Relaxed structures: InAl2As2P

In InAl2As2P, a fraction x of the Al atoms was replaced by Ga. Every composition used one cell of 12 atoms with 4 of these sites, and the atoms and the lattice relaxed.

InAl2As2P (Cm), relaxed in HSE06:
{"group": "Cm", "cell": {"a": 7.031, "b": 4.063, "c": 9.999, "beta": 90.03}, "sites": [["Al", "2a", 0.1667, 0.5, 0.3338], ["Al", "2a", 0.3333, 0, 0.66], ["As", "2a", 0.1667, 0.5, 0.5802], ["As", "2a", 0.3334, 0, 0.9043], ["In", "2a", 0.5, 0.5, 0.0081], ["P", "2a", 0, 0, 0.2637]]}

InAl2As2P (Cm), relaxed in PBEsol:
{"group": "Cm", "cell": {"a": 7.015, "b": 4.056, "c": 9.974, "beta": 90.04}, "sites": [["Al", "2a", 0.1667, 0.5, 0.3401], ["Al", "2a", 0.3334, 0, 0.6667], ["As", "2a", 0.1666, 0.5, 0.0956], ["As", "2a", 0.3333, 0, 0.4199], ["In", "2a", 0.0001, 0, 0.9915], ["P", "2a", 0.4999, 0.5, 0.7361]]}

InAl2As2P (Cm), relaxed in r2SCAN:
{"group": "Cm", "cell": {"a": 7.029, "b": 4.062, "c": 10.001, "beta": 90.03}, "sites": [["Al", "2a", 0.1667, 0.5, 0.334], ["Al", "2a", 0.3333, 0, 0.6599], ["As", "2a", 0.1667, 0.5, 0.5803], ["As", "2a", 0.3334, 0, 0.9038], ["In", "2a", 0.5, 0.5, 0.008], ["P", "2a", 0, 0, 0.2639]]}

In2Al3GaAs4P2 (Cm), relaxed in PBEsol:
{"group": "Cm", "cell": {"a": 21.131, "b": 4.056, "c": 7.014, "beta": 109.33}, "sites": [["Al", "2a", 0.1698, 0, 0.5026], ["Al", "2a", 0.3334, 0.5, 0.4999], ["Al", "2a", 0.3334, 0, 0.0004], ["As", "2a", 0.0477, 0, 0.381], ["As", "2a", 0.0478, 0.5, 0.8813], ["As", "2a", 0.21, 0.5, 0.3768], ["As", "2a", 0.21, 0, 0.8764], ["Ga", "2a", 0.1702, 0.5, 0.0036], ["In", "2a", 0.4958, 0.5, 0.9957], ["In", "2a", 0.4959, 0, 0.4959], ["P", "2a", 0.3679, 0.5, 0.868], ["P", "2a", 0.3681, 0, 0.3683]]}

In2Al3GaAs4P2 (Cm), relaxed in r2SCAN:
{"group": "Cm", "cell": {"a": 21.191, "b": 4.062, "c": 7.028, "beta": 109.33}, "sites": [["Al", "2a", 0.1669, 0.5, 0.9999], ["Al", "2a", 0.167, 0, 0.5005], ["Al", "2a", 0.3303, 0.5, 0.4975], ["As", "2a", 0.29, 0.5, 0.1239], ["As", "2a", 0.2901, 0, 0.6228], ["As", "2a", 0.452, 0, 0.1186], ["As", "2a", 0.452, 0.5, 0.6187], ["Ga", "2a", 0.3298, 0, 0.9963], ["In", "2a", 0.0039, 0.5, 0.5039], ["In", "2a", 0.004, 0, 0.004], ["P", "2a", 0.1319, 0.5, 0.6318], ["P", "2a", 0.1321, 0, 0.132]]}

InAlGaAs2P (Cm), relaxed in PBEsol:
{"group": "Cm", "cell": {"a": 21.137, "b": 4.053, "c": 7.008, "beta": 109.28}, "sites": [["Al", "2a", 0.1665, 0.5, 0.9998], ["Al", "2a", 0.3302, 0.5, 0.4968], ["As", "2a", 0.2898, 0.5, 0.1232], ["As", "2a", 0.2904, 0, 0.6236], ["As", "2a", 0.452, 0, 0.1184], ["As", "2a", 0.4523, 0.5, 0.619], ["Ga", "2a", 0.1672, 0, 0.5009], ["Ga", "2a", 0.3298, 0, 0.9967], ["In", "2a", 0.0042, 0.5, 0.5037], ["In", "2a", 0.0042, 0, 0.0046], ["P", "2a", 0.1316, 0.5, 0.6312], ["P", "2a", 0.1319, 0, 0.1321]]}

InAlGaAs2P (Cm), relaxed in r2SCAN:
{"group": "Cm", "cell": {"a": 21.196, "b": 4.061, "c": 7.024, "beta": 109.29}, "sites": [["Al", "2a", 0.1697, 0, 0.503], ["Al", "2a", 0.3331, 0, 0.9998], ["As", "2a", 0.048, 0, 0.3813], ["As", "2a", 0.0481, 0.5, 0.8817], ["As", "2a", 0.2095, 0.5, 0.3767], ["As", "2a", 0.2101, 0, 0.8763], ["Ga", "2a", 0.1702, 0.5, 0.0034], ["Ga", "2a", 0.3325, 0.5, 0.499], ["In", "2a", 0.496, 0.5, 0.9958], ["In", "2a", 0.4961, 0, 0.4964], ["P", "2a", 0.3681, 0.5, 0.8684], ["P", "2a", 0.3684, 0, 0.3683]]}

In2AlGa3As4P2 (Cm), relaxed in PBEsol:
{"group": "Cm", "cell": {"a": 21.126, "b": 4.053, "c": 7.007, "beta": 109.31}, "sites": [["Al", "2a", 0.1664, 0.5, 0], ["As", "2a", 0.2898, 0.5, 0.123], ["As", "2a", 0.2904, 0, 0.6237], ["As", "2a", 0.4521, 0, 0.1185], ["As", "2a", 0.4522, 0.5, 0.6188], ["Ga", "2a", 0.1673, 0, 0.5007], ["Ga", "2a", 0.33, 0, 0.9973], ["Ga", "2a", 0.33, 0.5, 0.4962], ["In", "2a", 0.0041, 0, 0.0043], ["In", "2a", 0.0041, 0.5, 0.5038], ["P", "2a", 0.1318, 0.5, 0.6315], ["P", "2a", 0.1318, 0, 0.1321]]}

In2AlGa3As4P2 (Cm), relaxed in r2SCAN:
{"group": "Cm", "cell": {"a": 21.189, "b": 4.061, "c": 7.025, "beta": 109.31}, "sites": [["Al", "2a", 0.1668, 0.5, 0.0005], ["As", "2a", 0.2898, 0.5, 0.1231], ["As", "2a", 0.2904, 0, 0.6238], ["As", "2a", 0.452, 0, 0.1184], ["As", "2a", 0.452, 0.5, 0.6186], ["Ga", "2a", 0.1675, 0, 0.5008], ["Ga", "2a", 0.3301, 0, 0.9973], ["Ga", "2a", 0.3301, 0.5, 0.4962], ["In", "2a", 0.0038, 0, 0.004], ["In", "2a", 0.0039, 0.5, 0.5036], ["P", "2a", 0.1317, 0.5, 0.6319], ["P", "2a", 0.1318, 0, 0.1317]]}

InGa2As2P (Cm), relaxed in HSE06:
{"group": "Cm", "cell": {"a": 7.034, "b": 4.066, "c": 10.013, "beta": 90.04}, "sites": [["As", "2a", 0.1666, 0.5, 0.0954], ["As", "2a", 0.3333, 0, 0.4196], ["Ga", "2a", 0.1667, 0.5, 0.3397], ["Ga", "2a", 0.3333, 0, 0.6656], ["In", "2a", 0, 0, 0.9923], ["P", "2a", 0.5, 0.5, 0.7374]]}

InGa2As2P (Cm), relaxed in PBEsol:
{"group": "Cm", "cell": {"a": 7.001, "b": 4.051, "c": 9.977, "beta": 90.07}, "sites": [["As", "2a", 0.1665, 0.5, 0.0959], ["As", "2a", 0.3333, 0, 0.4197], ["Ga", "2a", 0.1668, 0.5, 0.3401], ["Ga", "2a", 0.3334, 0, 0.6658], ["In", "2a", 0.0001, 0, 0.9916], ["P", "2a", 0.4999, 0.5, 0.7368]]}

InGa2As2P (Cm), relaxed in r2SCAN:
{"group": "Cm", "cell": {"a": 7.021, "b": 4.059, "c": 10.003, "beta": 90.05}, "sites": [["As", "2a", 0.1667, 0.5, 0.5805], ["As", "2a", 0.3334, 0, 0.9038], ["Ga", "2a", 0.1666, 0.5, 0.3348], ["Ga", "2a", 0.3333, 0, 0.6601], ["In", "2a", 0.5, 0.5, 0.0077], ["P", "2a", 0, 0, 0.2631]]}
